Computed properties of Al2SbBi (R-3m)

This crystal was built from Sc2SbBi (R-3m) by replacing Sc by Al.

We optimised the atoms and lattice with plane-wave r2SCAN in our DFT code, keeping the symmetry. For comparison we relaxed it with the hybrid HSE06 (our DFT code) and PBEsol (our DFT code).

Computing times, on virtual CPUs of a shared AMD EPYC server
Method | k-points | One run
r2SCAN (our DFT code) | 10×10×10 | 41 s on 1 CPU
PBEsol (our DFT code) | 10×10×10 | 25 s on 1 CPU
rSCAN (VASP) | 10×10×10 | not given
HSE06 (our DFT code) | 8×8×8 | 39 s on 4 CPUs
One run is the wall time to compute the 4-atom cell from scratch, at fixed geometry with those k-points, plus any analysis of its bands, orbitals and charges, which differs between methods.

A machine-learned potential finds that this structure, once disturbed, distorts and gains at least 37 meV per atom. r2SCAN: This metal's shear constants change too much with the k-mesh or smearing to give. HSE06 tends to make a metal's bands too wide and its moments too large, so a GGA is often nearer to measurement. The density of states is a broadened average over interpolated bands, and can be 20% or more from the value at the Fermi level itself.

data_Al2SbBi
_symmetry_space_group_name_H-M 'R-3m'
_symmetry_Int_Tables_number 166
_cell_length_a 4.078
_cell_length_b 4.078
_cell_length_c 20.624
_cell_angle_alpha 90
_cell_angle_beta 90
_cell_angle_gamma 120
loop_
_atom_site_label
_atom_site_fract_x
_atom_site_fract_y
_atom_site_fract_z
Al1 0 0 0.2442
Sb1 0 0 0.5
Bi1 0 0 0

Formation energy (eV/atom): r2SCAN gives 0.120, HSE06 gives 0.091, PBEsol gives 0.093
Volume per atom (Å³): r2SCAN gives 24.76, HSE06 gives 24.45, PBEsol gives 24.25
Bulk modulus (GPa): r2SCAN gives 59, PBEsol gives 62
Density of states at E_F (states/eV per atom): r2SCAN gives 0.47, HSE06 gives 0.43, PBEsol gives 0.51
Highest phonon at Γ (cm⁻¹): HSE06 gives 241

It has no band gap in r2SCAN, and the states at the Fermi level are mainly Bi p, Sb p and Al p. It has none in HSE06 either.

At 0 K, PBEsol finds no imaginary vibration at the zone centre, though the machine-learned potential PET-OMat-S finds it unstable, with imaginary vibration in a supercell of 16 atoms (down to 51i cm⁻¹). In r2SCAN it is unstable against its elements.